Co3Ni2Cu2 (R3m)

The starting structure is that of Cu (Fm-3m), with 3/7 of the Cu replaced by Co and 2/7 of the Cu replaced by Ni in one ordered arrangement.

Method
r2SCAN: meta-GGA DFT (our DFT code), gave the structure
PBEsol: plane-wave DFT (our DFT code), relaxed for itself
PET-OMat-S: machine-learned potential, relaxed for itself
EV93: DFT with a GGA for band gaps (VASP), at the r2SCAN geometry

Computing times, on virtual CPUs of a shared AMD EPYC server
Method | k-points | One run
r2SCAN (our DFT code) | 16×16×16 | 1.8 min on 12 CPUs
r2SCAN (VASP) | 16×16×16 | not given
PBEsol (our DFT code) | 16×16×16 | 69 s on 12 CPUs
EV93 (VASP) | 16×16×16 | not given
r2SCAN (our DFT code, second run) | 16×16×16 | 5.6 min on 8 CPUs
PET-OMat-S | n/a | under 1 s on 1 CPU
One run is the wall time to compute the 7-atom cell from scratch, at fixed geometry with those k-points, plus any analysis of its bands, orbitals and charges, which differs between methods.

r2SCAN tends to overstate a metal's moments. EV93 is Engel and Vosko's GGA, whose exchange was fitted to atoms' potentials and not to energies. The density of states is a broadened average over interpolated bands, and can be 20% or more from the value at the Fermi level itself. Bulk Co3Ni2Cu2 was computed with parallel spins. At its relaxed geometry under PBEsol, one antiparallel start ends within 15 meV per magnetic atom, so the true order is left open. The k-mesh alone can make changes of about 3% in the density of states, so its trend here is hardly resolved.

Structure
Trigonal, R3m (No. 160, hexagonal axes), with a = 2.474 Å, c = 43.084 Å
Co 3a (0, 0, 0.2839), 3a (0, 0, 0.1432), 3a (0, 0, 0.4309)
Ni 3a (0, 0, 0.5705), 3a (0, 0, 0.8569)
Cu 3a (0, 0, 0.9996), 3a (0, 0, 0.7151)

Properties
Property | Method and value
Formation energy (eV/atom) | r2SCAN gives 0.036, PBEsol gives 0.038, PET-OMat-S gives 0.039
Bulk modulus (GPa) | PET-OMat-S gives 177
Density of states within 0.4 eV of E_F (states/eV per atom) | r2SCAN gives 0.80, PBEsol gives 0.98, EV93 gives 0.94

Stability
At 0 K, PET-OMat-S finds no imaginary vibration at the zone centre. In r2SCAN it is unstable against its elements.